Relaxed structures: TaSn2

In TaSn2, one Sn atom in 16 was replaced by Al or Ga. All runs used one cell of 24 atoms, in which the atoms and the lattice relaxed.

TaSn2 (I4/mcm), relaxed in HSE12:
{"group": "I4/mcm", "cell": {"a": 6.912, "c": 5.534}, "sites": [["Sn", "8h", 0.1586, 0.3414, 0.5], ["Ta", "4a", 0, 0, 0.25]]}

Al substituting for Sn in TaSn2 (I4/mcm), 1 in 16, relaxed in r2SCAN:
{"group": "Imm2", "cell": {"a": 9.834, "b": 11.138, "c": 9.828}, "sites": [["Al", "2a", 0, 0, 0.7738], ["Sn", "2a", 0, 0, 0.2003], ["Sn", "2b", 0, 0.5, 0.1613], ["Sn", "2b", 0, 0.5, 0.8368], ["Sn", "4c", 0.1596, 0, 0.5012], ["Sn", "4c", 0.2051, 0.5, 0.4994], ["Sn", "4d", 0, 0.2514, 0.657], ["Sn", "4d", 0, 0.2581, 0.3515], ["Sn", "8e", 0.15, 0.2514, 0.0008], ["Ta", "8e", 0.2497, 0.1265, 0.2524], ["Ta", "8e", 0.25, 0.125, 0.7491]]}

Al substituting for Sn in TaSn2 (I4/mcm), 1 in 16, relaxed in PBEsol:
{"group": "Imm2", "cell": {"a": 9.732, "b": 11.047, "c": 9.744}, "sites": [["Al", "2a", 0, 0, 0.7928], ["Sn", "2a", 0, 0, 0.1875], ["Sn", "2b", 0, 0.5, 0.1578], ["Sn", "2b", 0, 0.5, 0.8405], ["Sn", "4c", 0.1589, 0, 0.501], ["Sn", "4c", 0.1875, 0.5, 0.4996], ["Sn", "4d", 0, 0.2496, 0.6585], ["Sn", "4d", 0, 0.2555, 0.3489], ["Sn", "8e", 0.1525, 0.2496, 0.0004], ["Ta", "8e", 0.2497, 0.3753, 0.2494], ["Ta", "8e", 0.2499, 0.3739, 0.7516]]}

Al substituting for Sn in TaSn2 (I4/mcm), 1 in 16, relaxed in HSE06:
{"group": "Imm2", "cell": {"a": 9.804, "b": 11.104, "c": 9.799}, "sites": [["Al", "2a", 0, 0, 0.7833], ["Sn", "2a", 0, 0, 0.1963], ["Sn", "2b", 0, 0.5, 0.1605], ["Sn", "2b", 0, 0.5, 0.8372], ["Sn", "4c", 0.1591, 0, 0.5011], ["Sn", "4c", 0.2001, 0.5, 0.4994], ["Sn", "4d", 0, 0.2507, 0.6571], ["Sn", "4d", 0, 0.2569, 0.3505], ["Sn", "8e", 0.1501, 0.2506, 0.0005], ["Ta", "8e", 0.2499, 0.3751, 0.249], ["Ta", "8e", 0.25, 0.1262, 0.2521]]}

Al substituting for Sn in TaSn2 (I4/mcm), 1 in 16, relaxed in HSE12:
{"group": "Imm2", "cell": {"a": 9.795, "b": 11.094, "c": 9.785}, "sites": [["Al", "2a", 0, 0, 0.7816], ["Sn", "2a", 0, 0, 0.1979], ["Sn", "2b", 0, 0.5, 0.161], ["Sn", "2b", 0, 0.5, 0.8366], ["Sn", "4c", 0.159, 0, 0.5011], ["Sn", "4c", 0.2019, 0.5, 0.4994], ["Sn", "4d", 0, 0.2508, 0.657], ["Sn", "4d", 0, 0.257, 0.3506], ["Sn", "8e", 0.1495, 0.2505, 0.0005], ["Ta", "8e", 0.2498, 0.3751, 0.2488], ["Ta", "8e", 0.25, 0.3738, 0.7523]]}

Ga substituting for Sn in TaSn2 (I4/mcm), 1 in 16, relaxed in r2SCAN:
{"group": "Imm2", "cell": {"a": 9.808, "b": 11.131, "c": 9.838}, "sites": [["Ga", "2a", 0, 0, 0.7816], ["Sn", "2a", 0, 0, 0.1992], ["Sn", "2b", 0, 0.5, 0.1617], ["Sn", "2b", 0, 0.5, 0.8374], ["Sn", "4c", 0.1596, 0, 0.5005], ["Sn", "4c", 0.2026, 0.5, 0.4998], ["Sn", "4d", 0, 0.2533, 0.6549], ["Sn", "4d", 0, 0.2592, 0.3503], ["Sn", "8e", 0.1505, 0.2522, 0.001], ["Ta", "8e", 0.2478, 0.1249, 0.7493], ["Ta", "8e", 0.2498, 0.1267, 0.2519]]}

Ga substituting for Sn in TaSn2 (I4/mcm), 1 in 16, relaxed in PBEsol:
{"group": "Imm2", "cell": {"a": 9.707, "b": 11.046, "c": 9.751}, "sites": [["Ga", "2a", 0, 0, 0.792], ["Sn", "2a", 0, 0, 0.1873], ["Sn", "2b", 0, 0.5, 0.1585], ["Sn", "2b", 0, 0.5, 0.8415], ["Sn", "4c", 0.1598, 0, 0.5005], ["Sn", "4c", 0.1829, 0.5, 0.5001], ["Sn", "4d", 0, 0.2518, 0.6567], ["Sn", "4d", 0, 0.2565, 0.3481], ["Sn", "8e", 0.1531, 0.2498, 0.0009], ["Ta", "8e", 0.2483, 0.1245, 0.7499], ["Ta", "8e", 0.2499, 0.3737, 0.7516]]}

Ga substituting for Sn in TaSn2 (I4/mcm), 1 in 16, relaxed in HSE06:
{"group": "Imm2", "cell": {"a": 9.785, "b": 11.102, "c": 9.808}, "sites": [["Ga", "2a", 0, 0, 0.7866], ["Sn", "2a", 0, 0, 0.1962], ["Sn", "2b", 0, 0.5, 0.1616], ["Sn", "2b", 0, 0.5, 0.8373], ["Sn", "4c", 0.1595, 0, 0.5006], ["Sn", "4c", 0.1985, 0.5, 0.4998], ["Sn", "4d", 0, 0.2526, 0.6551], ["Sn", "4d", 0, 0.258, 0.3499], ["Sn", "8e", 0.1504, 0.2514, 0.0008], ["Ta", "8e", 0.2484, 0.1248, 0.7492], ["Ta", "8e", 0.25, 0.1265, 0.2518]]}

Ga substituting for Sn in TaSn2 (I4/mcm), 1 in 16, relaxed in HSE12:
{"group": "Imm2", "cell": {"a": 9.777, "b": 11.091, "c": 9.793}, "sites": [["Ga", "2a", 0, 0, 0.7854], ["Sn", "2a", 0, 0, 0.1977], ["Sn", "2b", 0, 0.5, 0.1622], ["Sn", "2b", 0, 0.5, 0.8365], ["Sn", "4c", 0.1594, 0, 0.5006], ["Sn", "4c", 0.2004, 0.5, 0.4998], ["Sn", "4d", 0, 0.2526, 0.655], ["Sn", "4d", 0, 0.258, 0.3501], ["Sn", "8e", 0.1499, 0.2513, 0.0008], ["Ta", "8e", 0.2484, 0.1248, 0.7491], ["Ta", "8e", 0.25, 0.3736, 0.752]]}
